Relaxed structures: Sb4S3Se3

Sheets with different numbers of (001) layers were taken from layered Sb4S3Se3, stacked as in the bulk. Indices refer to the conventional cell of the ordered crystal (P2/m). On the hexagonal axes of the simpler crystal in which S and Se aren't told apart, (001) is of the type {0001}. Each sheet stands free in vacuum, and its atoms and in-plane lattice relaxed.

Sb4S3Se3 (P2/m), relaxed in PBE+D3(BJ):
{"group": "P2/m", "cell": {"a": 6.809, "b": 3.945, "c": 9.563, "beta": 90.91}, "sites": [["S", "1a", 0, 0, 0], ["S", "2m", 0.3239, 0, 0.6647], ["Sb", "2m", 0.3381, 0, 0.1974], ["Sb", "2n", 0.1588, 0.5, 0.8126], ["Se", "1e", 0.5, 0.5, 0], ["Se", "2n", 0.1765, 0.5, 0.3644]]}

A sheet of Sb4S3Se3 (P2/m), 1 layer, relaxed in PBE+D3(BJ):
10
Lattice="3.9379 0 0 0 6.8065 0 0 0 19.9679" pbc="T T F"
Se 1.969 5.666 6.485
S 0 2.25 6.768
Sb 0 4.53 8.083
Sb 1.969 1.105 8.187
S 0 0 9.984
Se 1.969 3.403 9.984
Sb 1.969 5.701 11.781
Sb 0 2.277 11.885
S 0 4.556 13.2
Se 1.969 1.14 13.482

A sheet of Sb4S3Se3 (P2/m), 1 layer, relaxed in r2SCAN+D3(BJ):
10
Lattice="3.9444 0 0 0 6.8218 0 0 0 19.9679" pbc="T T F"
Se 1.972 5.676 6.496
S 0 2.257 6.78
Sb 0 4.533 8.065
Sb 1.972 1.11 8.19
S 0 0 9.984
Se 1.972 3.411 9.984
Sb 1.972 5.711 11.778
Sb 0 2.289 11.903
S 0 4.565 13.187
Se 1.972 1.146 13.472

A sheet of Sb4S3Se3 (P2/m), 2 layers, relaxed in PBE+D3(BJ):
20
Lattice="3.9416 0 0 0 6.8091 0 0 0 29.5203" pbc="T T F"
Se 1.971 5.664 6.496
S 0 2.238 6.776
Sb 0 4.524 8.095
Sb 1.971 1.095 8.186
Se 1.971 3.4 9.987
S 0 6.792 9.99
Sb 1.971 5.69 11.773
Sb 0 2.267 11.88
S 0 4.54 13.196
Se 1.971 1.143 13.476
Se 1.971 5.524 16.044
S 0 2.127 16.324
Sb 0 4.4 17.64
Sb 1.971 0.976 17.748
Se 1.971 3.267 19.533
S 0 6.684 19.531
Sb 1.971 5.572 21.334
Sb 0 2.143 21.425
S 0 4.428 22.745
Se 1.971 1.003 23.024

A sheet of Sb4S3Se3 (P2/m), 3 layers, relaxed in PBE+D3(BJ):
30
Lattice="3.9432 0 0 0 6.81 0 0 0 39.0727" pbc="T T F"
Se 1.972 5.663 6.511
S 0 2.237 6.79
Sb 0 4.523 8.109
Sb 1.972 1.093 8.198
Se 1.972 3.399 10
S 0 6.791 10.002
Sb 1.972 5.689 11.784
Sb 0 2.266 11.891
S 0 4.539 13.208
Se 1.972 1.142 13.487
Se 1.972 5.521 16.053
S 0 2.114 16.33
Sb 1.972 0.966 17.746
Sb 0 4.393 17.651
Se 1.972 3.263 19.536
S 0 6.668 19.536
Sb 1.972 5.559 21.327
Sb 0 2.132 21.422
S 0 4.411 22.742
Se 1.972 1.005 23.02
Se 1.972 5.383 25.586
S 0 1.987 25.865
Sb 0 4.259 27.181
Sb 1.972 0.836 27.289
Se 1.972 3.127 29.073
S 0 6.544 29.07
Sb 1.972 5.432 30.875
Sb 0 2.002 30.963
S 0 4.289 32.283
Se 1.972 0.863 32.562

A sheet of Sb4S3Se3 (P2/m), 3 layers, relaxed in r2SCAN+D3(BJ):
30
Lattice="3.9362 0 0 0 6.8983 0 0 0 39.0727" pbc="T T F"
Se 1.968 5.819 6.372
S 0 2.241 6.543
Sb 1.968 1.146 7.837
Sb 0 4.68 8.042
S 0 6.758 9.745
Se 1.968 3.496 9.85
Sb 1.968 5.687 11.489
Sb 0 2.293 11.898
S 0 4.556 12.993
Se 1.968 1.25 13.408
Se 1.968 5.61 16.07
S 0 2.167 16.357
Sb 0 4.462 17.636
Sb 1.968 1.002 17.751
Se 1.968 3.305 19.536
S 0 6.754 19.536
Sb 1.968 5.608 21.322
Sb 0 2.148 21.437
S 0 4.443 22.715
Se 1.968 1 23.003
Se 1.968 5.36 25.665
S 0 2.054 26.08
Sb 0 4.317 27.175
Sb 1.968 0.922 27.583
Se 1.968 3.114 29.223
S 0 6.75 29.327
Sb 0 1.93 31.031
Sb 1.968 5.464 31.236
S 0 4.369 32.53
Se 1.968 0.791 32.7
